Relaxed structures: CuAlSe2

In CuAlSe2, one Cu atom in 10 was replaced by Nb or Ir. All runs used one cell of 40 atoms, in which the atoms and the lattice relaxed.

Nb substituting for Cu in CuAlSe2 (I-42d), 1 in 10, spin-polarized, relaxed in r2SCAN:
{"group": "I-4", "cell": {"a": 12.648, "c": 10.983}, "sites": [["Al", "2a", 0, 0, 0], ["Al", "2c", 0, 0.5, 0.25], ["Al", "8g", 0.1006, 0.7033, 0.5001], ["Al", "8g", 0.101, 0.1922, 0.7536], ["Cu", "2b", 0, 0, 0.5], ["Cu", "8g", 0.0979, 0.7001, 0.9997], ["Cu", "8g", 0.1026, 0.2033, 0.2476], ["Nb", "2d", 0, 0.5, 0.75], ["Se", "8g", 0.0459, 0.8489, 0.3731], ["Se", "8g", 0.0502, 0.8515, 0.8761], ["Se", "8g", 0.0519, 0.3533, 0.1228], ["Se", "8g", 0.0541, 0.3338, 0.6209], ["Se", "8g", 0.2486, 0.249, 0.8752]]}

Nb substituting for Cu in CuAlSe2 (I-42d), 1 in 10, spin-polarized, relaxed in PBEsol:
{"group": "I-4", "cell": {"a": 12.535, "c": 10.997}, "sites": [["Al", "2a", 0, 0, 0], ["Al", "2c", 0, 0.5, 0.25], ["Al", "8g", 0.1008, 0.1929, 0.7543], ["Al", "8g", 0.1015, 0.703, 0.4995], ["Cu", "2b", 0, 0, 0.5], ["Cu", "8g", 0.0975, 0.7002, 0], ["Cu", "8g", 0.1018, 0.2027, 0.2483], ["Nb", "2d", 0, 0.5, 0.75], ["Se", "8g", 0.0447, 0.8504, 0.3735], ["Se", "8g", 0.0507, 0.3507, 0.1236], ["Se", "8g", 0.0528, 0.8503, 0.876], ["Se", "8g", 0.0548, 0.3371, 0.6206], ["Se", "8g", 0.2478, 0.7488, 0.1247]]}

Ir substituting for Cu in CuAlSe2 (I-42d), 1 in 10, spin-polarized, relaxed in r2SCAN:
{"group": "C2", "cell": {"a": 17.735, "b": 11.0, "c": 12.495, "beta": 134.63}, "sites": [["Al", "2a", 0, 0.4508, 0], ["Al", "2b", 0, 0.703, 0.5], ["Al", "4c", 0.0989, 0.9496, 0.8006], ["Al", "4c", 0.0989, 0.1978, 0.297], ["Al", "4c", 0.1895, 0.4541, 0.5859], ["Al", "4c", 0.2026, 0.7008, 0.1024], ["Cu", "2b", 0, 0.2, 0.5], ["Cu", "4c", 0.0988, 0.7024, 0.2973], ["Cu", "4c", 0.1031, 0.4528, 0.8052], ["Cu", "4c", 0.1971, 0.1978, 0.0967], ["Cu", "4c", 0.201, 0.9504, 0.6018], ["Ir", "2a", 0, 0.9176, 0], ["Se", "4c", 0.0448, 0.3244, 0.3912], ["Se", "4c", 0.0481, 0.0698, 0.9028], ["Se", "4c", 0.0501, 0.8271, 0.4003], ["Se", "4c", 0.0514, 0.5784, 0.9038], ["Se", "4c", 0.1484, 0.3258, 0.1984], ["Se", "4c", 0.1484, 0.578, 0.6974], ["Se", "4c", 0.1493, 0.0747, 0.7017], ["Se", "4c", 0.1665, 0.825, 0.2208], ["Se", "4c", 0.2485, 0.8252, 0.9975], ["Se", "4c", 0.2497, 0.5772, 0.4995]]}

Ir substituting for Cu in CuAlSe2 (I-42d), 1 in 10, spin-polarized, relaxed in PBEsol:
{"group": "C2", "cell": {"a": 17.602, "b": 10.984, "c": 12.405, "beta": 134.64}, "sites": [["Al", "2a", 0, 0.4504, 0], ["Al", "2b", 0, 0.703, 0.5], ["Al", "4c", 0.0986, 0.1972, 0.2968], ["Al", "4c", 0.099, 0.9494, 0.8007], ["Al", "4c", 0.1884, 0.4543, 0.5842], ["Al", "4c", 0.2016, 0.7017, 0.1018], ["Cu", "2b", 0, 0.1994, 0.5], ["Cu", "4c", 0.0982, 0.7028, 0.2966], ["Cu", "4c", 0.1034, 0.453, 0.8053], ["Cu", "4c", 0.1967, 0.1975, 0.0963], ["Cu", "4c", 0.2012, 0.9506, 0.6024], ["Ir", "2a", 0, 0.9196, 0], ["Se", "4c", 0.042, 0.3238, 0.3894], ["Se", "4c", 0.0492, 0.0685, 0.907], ["Se", "4c", 0.0503, 0.578, 0.9006], ["Se", "4c", 0.0524, 0.8273, 0.4019], ["Se", "4c", 0.1487, 0.075, 0.6992], ["Se", "4c", 0.1498, 0.578, 0.7007], ["Se", "4c", 0.1504, 0.3254, 0.1995], ["Se", "4c", 0.1646, 0.826, 0.2205], ["Se", "4c", 0.2484, 0.5776, 0.4955], ["Se", "4c", 0.2493, 0.3249, 0.0015]]}
